Relaxed structures: NbS2

Biaxial strain was applied to NbS2 in the (0001) plane. Positive strain is tensile. The atoms and the rest of the lattice relaxed, so that the only stress is the imposed one.

NbS2 (P63/mmc), +0.75% biaxial strain in the (0001) plane, relaxed in r2SCAN+D3(BJ) (VASP):
{"group": "P6_3/mmc", "cell": {"a": 3.356, "c": 11.891}, "sites": [["Nb", "2b", 0, 0, 0.25], ["S", "4f", "1/3", "2/3", 0.1203]]}

NbS2 (P63/mmc), +0.75% biaxial strain in the (0001) plane, relaxed in rev-vdW-DF2 (VASP):
{"group": "P6_3/mmc", "cell": {"a": 3.349, "c": 11.752}, "sites": [["Nb", "2b", 0, 0, 0.25], ["S", "4f", "1/3", "2/3", 0.1175]]}

NbS2 (P63/mmc), +1.5% biaxial strain in the (0001) plane, relaxed in r2SCAN+D3(BJ) (VASP):
{"group": "P6_3/mmc", "cell": {"a": 3.381, "c": 11.846}, "sites": [["Nb", "2b", 0, 0, 0.25], ["S", "4f", "1/3", "2/3", 0.1205]]}

NbS2 (P63/mmc), +1.5% biaxial strain in the (0001) plane, relaxed in rev-vdW-DF2 (VASP):
{"group": "P6_3/mmc", "cell": {"a": 3.374, "c": 11.716}, "sites": [["Nb", "2b", 0, 0, 0.25], ["S", "4f", "1/3", "2/3", 0.1178]]}

NbS2 (P63/mmc), +2.25% biaxial strain in the (0001) plane, relaxed in r2SCAN+D3(BJ) (VASP):
{"group": "P6_3/mmc", "cell": {"a": 3.406, "c": 11.799}, "sites": [["Nb", "2b", 0, 0, 0.25], ["S", "4f", "1/3", "2/3", 0.1207]]}

NbS2 (P63/mmc), +2.25% biaxial strain in the (0001) plane, relaxed in rev-vdW-DF2 (VASP):
{"group": "P6_3/mmc", "cell": {"a": 3.399, "c": 11.68}, "sites": [["Nb", "2b", 0, 0, 0.25], ["S", "4f", "1/3", "2/3", 0.1181]]}

NbS2 (P63/mmc), +2.25% biaxial strain in the (0001) plane, other dimensions held, relaxed in r2SCAN+D3(BJ) (VASP):
{"group": "P6_3/mmc", "cell": {"a": 3.406, "c": 11.932}, "sites": [["Nb", "2b", 0, 0, 0.25], ["S", "4f", "1/3", "2/3", 0.122]]}

NbS2 (P63/mmc), +2.25% biaxial strain in the (0001) plane, other dimensions held, relaxed in rev-vdW-DF2 (VASP):
{"group": "P6_3/mmc", "cell": {"a": 3.399, "c": 11.787}, "sites": [["Nb", "2b", 0, 0, 0.25], ["S", "4f", "1/3", "2/3", 0.1192]]}
